Cu10SnGe (C2/m)

Cu10SnGe was modelled from Cu5Ge (Cmmm) by replacing 50% of the Ge by Sn in an ordered pattern.

How was it computed?
Structure relaxed by r2SCAN in our DFT code. Relaxed separately: the hybrid HSE06 (our DFT code), PBEsol (our DFT code) and the machine-learned potential PET-MAD-S 1.6.

Computing times, on virtual CPUs of a shared AMD EPYC server
Method | k-points | One run
r2SCAN (our DFT code) | 6×6×6 | 1.8 min on 1 CPU
PBEsol (our DFT code) | 6×6×6 | 80 s on 1 CPU
TASK (VASP) | 6×6×6 | not given
r2SCAN+SOC (our DFT code) | 6×6×6 | 2 min on 4 CPUs
HSE06 (our DFT code) | 6×6×6 | 80 s on 8 CPUs
PET-MAD-S 1.6 | n/a | under 1 s on 1 CPU
One run is the wall time to compute the 12-atom cell from scratch, at fixed geometry with those k-points, plus any analysis of its bands, orbitals and charges, which differs between methods.

HSE06 tends to make a metal's bands too wide and its moments too large, so a GGA is often nearer to measurement. The density of states is a broadened average over interpolated bands, and can be 20% or more from the value at the Fermi level itself.

What does the calculation predict?
Formation energy (eV/atom): r2SCAN gives 0.039, HSE06 gives −0.011, PBEsol gives 0.004, PET-MAD-S 1.6 gives 0.051
Volume per atom (Å³): r2SCAN gives 12.61, HSE06 gives 13.05, PBEsol gives 12.45, PET-MAD-S 1.6 gives 12.66
Bulk modulus (GPa): PBEsol gives 148
Density of states within 0.4 eV of E_F (states/eV per atom): r2SCAN gives 0.28, HSE06 gives 0.22, PBEsol gives 0.29

It has no band gap in r2SCAN. It has none in HSE06 either.

What is known of its stability?
At 0 K, r2SCAN finds no imaginary vibration at the zone centre, though PET-MAD-S 1.6 finds almost no stiffness against one strain. In r2SCAN it is unstable against its elements.

Where are the atoms?
The crystal is monoclinic, C2/m (No. 12), with a = 7.621 Å, b = 7.620 Å, c = 5.543 Å, β = 109.9°. Its sites are Cu 4e (1/4, 1/4, 0), 8j (0.087, 0.257, 0.345), 4i (0.171, 0, 0.654), 4i (0.341, 0, 0.331); Sn 2a (0, 0, 0); Ge 2b (0, 1/2, 0).